Relaxed structures: TiPd7

Films of TiPd7 with (100) faces were cut to different thicknesses. Each has the bulk's composition, and bare surfaces. The in-plane lattice was held at the bulk's, and all atoms relaxed.

The (100) surface of TiPd7 (I4/mmm), 3.9 Å film, relaxed in r2SCAN:
16
Lattice="15.6088 0 0 0 3.9022 0 0 0 14.9355" pbc="T T F"
Pd 0 1.951 5.93
Pd 2.044 0 6.242
Pd 13.564 0 6.242
Pd 4.025 1.951 6.565
Pd 11.584 1.951 6.565
Pd 6.176 0 6.797
Pd 9.432 0 6.797
Ti 7.804 1.951 7.365
Ti 0 0 7.57
Pd 1.628 1.951 8.139
Pd 13.981 1.951 8.139
Pd 3.78 0 8.37
Pd 11.829 0 8.37
Pd 5.76 1.951 8.694
Pd 9.849 1.951 8.694
Pd 7.804 0 9.005

The (100) surface of TiPd7 (I4/mmm), 3.9 Å film, relaxed in PBEsol:
16
Lattice="15.4943 0 0 0 3.8713 0 0 0 14.9355" pbc="T T F"
Pd 0 1.936 6.06
Pd 2.015 0 6.296
Pd 13.479 0 6.296
Pd 3.982 1.936 6.558
Pd 11.512 1.936 6.558
Pd 6.056 0 6.763
Pd 9.438 0 6.763
Ti 7.747 1.936 7.23
Ti 0 0 7.706
Pd 1.691 1.936 8.172
Pd 13.804 1.936 8.172
Pd 3.765 0 8.377
Pd 11.729 0 8.377
Pd 5.732 1.936 8.639
Pd 9.762 1.936 8.639
Pd 7.747 0 8.875

The (100) surface of TiPd7 (I4/mmm), 5.8 Å film, relaxed in r2SCAN:
24
Lattice="15.6088 0 0 0 3.9022 0 0 0 16.8711" pbc="T T F"
Pd 6.041 0 6.435
Pd 9.568 0 6.435
Pd 3.925 1.951 6.51
Pd 11.684 1.951 6.51
Pd 1.907 0 6.572
Pd 13.701 0 6.572
Pd 0 1.951 6.569
Ti 7.804 1.951 6.645
Ti 0 0 8.436
Pd 3.981 0 8.436
Pd 7.804 0 8.436
Pd 11.628 0 8.436
Pd 1.959 1.951 8.436
Pd 5.929 1.951 8.436
Pd 9.679 1.951 8.436
Pd 13.65 1.951 8.436
Ti 7.804 1.951 10.226
Pd 1.907 0 10.299
Pd 13.701 0 10.299
Pd 0 1.951 10.302
Pd 6.041 0 10.436
Pd 9.568 0 10.436
Pd 3.925 1.951 10.361
Pd 11.684 1.951 10.361

The (100) surface of TiPd7 (I4/mmm), 5.8 Å film, relaxed in PBEsol:
24
Lattice="15.4943 0 0 0 3.8713 0 0 0 16.8711" pbc="T T F"
Pd 5.967 0 6.468
Pd 9.528 0 6.468
Pd 3.893 1.936 6.527
Pd 11.601 1.936 6.527
Pd 1.902 0 6.583
Pd 13.592 0 6.583
Pd 0 1.936 6.588
Ti 7.747 1.936 6.64
Ti 0 0 8.436
Pd 3.944 0 8.436
Pd 7.747 0 8.436
Pd 11.55 0 8.436
Pd 1.95 1.936 8.436
Pd 5.881 1.936 8.436
Pd 9.613 1.936 8.436
Pd 13.545 1.936 8.436
Ti 7.747 1.936 10.231
Pd 1.902 0 10.288
Pd 13.592 0 10.288
Pd 0 1.936 10.283
Pd 3.893 1.936 10.345
Pd 11.601 1.936 10.345
Pd 5.967 0 10.403
Pd 9.528 0 10.403

The (100) surface of TiPd7 (I4/mmm), 7.7 Å film, relaxed in r2SCAN:
32
Lattice="15.6088 0 0 0 3.9022 0 0 0 18.8066" pbc="T T F"
Pd 0 1.951 6.409
Pd 1.963 0 6.462
Pd 6.087 0 6.482
Pd 9.522 0 6.482
Pd 13.646 0 6.462
Pd 3.982 1.951 6.527
Pd 11.627 1.951 6.527
Ti 7.804 1.951 6.812
Ti 0 0 8.157
Pd 1.913 1.951 8.349
Pd 13.696 1.951 8.349
Pd 3.957 0 8.428
Pd 11.652 0 8.428
Pd 5.926 1.951 8.491
Pd 9.683 1.951 8.491
Pd 7.804 0 8.556
Pd 1.878 0 10.315
Pd 13.731 0 10.315
Pd 0 1.951 10.25
Pd 3.847 1.951 10.379
Pd 11.761 1.951 10.379
Pd 5.891 0 10.458
Pd 9.718 0 10.458
Ti 7.804 1.951 10.649
Ti 0 0 11.995
Pd 3.823 0 12.279
Pd 11.786 0 12.279
Pd 1.717 1.951 12.324
Pd 5.841 1.951 12.345
Pd 9.768 1.951 12.345
Pd 13.892 1.951 12.324
Pd 7.804 0 12.398

The (100) surface of TiPd7 (I4/mmm), 7.7 Å film, relaxed in PBEsol:
32
Lattice="15.4943 0 0 0 3.8713 0 0 0 18.8066" pbc="T T F"
Pd 1.953 0 6.497
Pd 5.998 0 6.523
Pd 9.496 0 6.523
Pd 13.541 0 6.497
Pd 0 1.936 6.46
Pd 3.941 1.936 6.547
Pd 11.553 1.936 6.547
Ti 7.747 1.936 6.781
Ti 0 0 8.207
Pd 3.924 0 8.434
Pd 11.57 0 8.434
Pd 1.91 1.936 8.369
Pd 13.585 1.936 8.369
Pd 7.747 0 8.541
Pd 5.878 1.936 8.494
Pd 9.616 1.936 8.494
Pd 1.869 0 10.313
Pd 13.626 0 10.313
Pd 0 1.936 10.266
Pd 5.838 0 10.438
Pd 9.657 0 10.438
Pd 3.823 1.936 10.372
Pd 11.671 1.936 10.372
Ti 7.747 1.936 10.6
Ti 0 0 12.026
Pd 3.806 0 12.26
Pd 7.747 0 12.347
Pd 11.688 0 12.26
Pd 1.749 1.936 12.284
Pd 5.794 1.936 12.31
Pd 9.7 1.936 12.31
Pd 13.745 1.936 12.284

The (100) surface of TiPd7 (I4/mmm), 9.7 Å film, relaxed in r2SCAN:
40
Lattice="15.6088 0 0 0 3.9022 0 0 0 20.7422" pbc="T T F"
Pd 6.044 0 6.41
Pd 9.564 0 6.41
Pd 1.908 0 6.535
Pd 13.701 0 6.535
Pd 0 1.951 6.502
Pd 3.902 1.951 6.506
Pd 11.707 1.951 6.506
Ti 7.804 1.951 6.681
Ti 0 0 8.332
Pd 3.94 0 8.419
Pd 7.804 0 8.429
Pd 11.668 0 8.419
Pd 1.901 1.951 8.43
Pd 5.916 1.951 8.398
Pd 9.693 1.951 8.398
Pd 13.708 1.951 8.43
Pd 1.879 0 10.371
Pd 5.928 0 10.371
Pd 9.681 0 10.371
Pd 13.729 0 10.371
Pd 0 1.951 10.371
Pd 3.894 1.951 10.371
Ti 7.804 1.951 10.371
Pd 11.715 1.951 10.371
Pd 3.94 0 12.323
Pd 7.804 0 12.313
Pd 11.668 0 12.323
Pd 1.901 1.951 12.312
Pd 5.916 1.951 12.344
Pd 9.693 1.951 12.344
Pd 13.708 1.951 12.312
Ti 0 0 12.41
Ti 7.804 1.951 14.061
Pd 1.908 0 14.208
Pd 13.701 0 14.208
Pd 0 1.951 14.24
Pd 3.902 1.951 14.236
Pd 11.707 1.951 14.236
Pd 6.044 0 14.332
Pd 9.564 0 14.332

The (100) surface of TiPd7 (I4/mmm), 9.7 Å film, relaxed in PBEsol:
40
Lattice="15.4943 0 0 0 3.8713 0 0 0 20.7422" pbc="T T F"
Pd 5.959 0 6.466
Pd 9.535 0 6.466
Pd 0 1.936 6.546
Pd 3.873 1.936 6.537
Pd 11.621 1.936 6.537
Pd 1.907 0 6.567
Pd 13.588 0 6.567
Ti 7.747 1.936 6.679
Ti 0 0 8.351
Pd 3.91 0 8.436
Pd 7.747 0 8.433
Pd 11.584 0 8.436
Pd 1.898 1.936 8.447
Pd 5.869 1.936 8.418
Pd 9.626 1.936 8.418
Pd 13.596 1.936 8.447
Pd 1.877 0 10.371
Pd 5.879 0 10.371
Pd 9.615 0 10.371
Pd 13.618 0 10.371
Pd 0 1.936 10.371
Pd 3.867 1.936 10.371
Ti 7.747 1.936 10.371
Pd 11.628 1.936 10.371
Pd 3.91 0 12.306
Pd 7.747 0 12.309
Pd 11.584 0 12.306
Pd 1.898 1.936 12.295
Pd 5.869 1.936 12.324
Pd 9.626 1.936 12.324
Pd 13.596 1.936 12.295
Ti 0 0 12.392
Ti 7.747 1.936 14.063
Pd 1.907 0 14.175
Pd 13.588 0 14.175
Pd 0 1.936 14.196
Pd 3.873 1.936 14.205
Pd 11.621 1.936 14.205
Pd 5.959 0 14.276
Pd 9.535 0 14.276
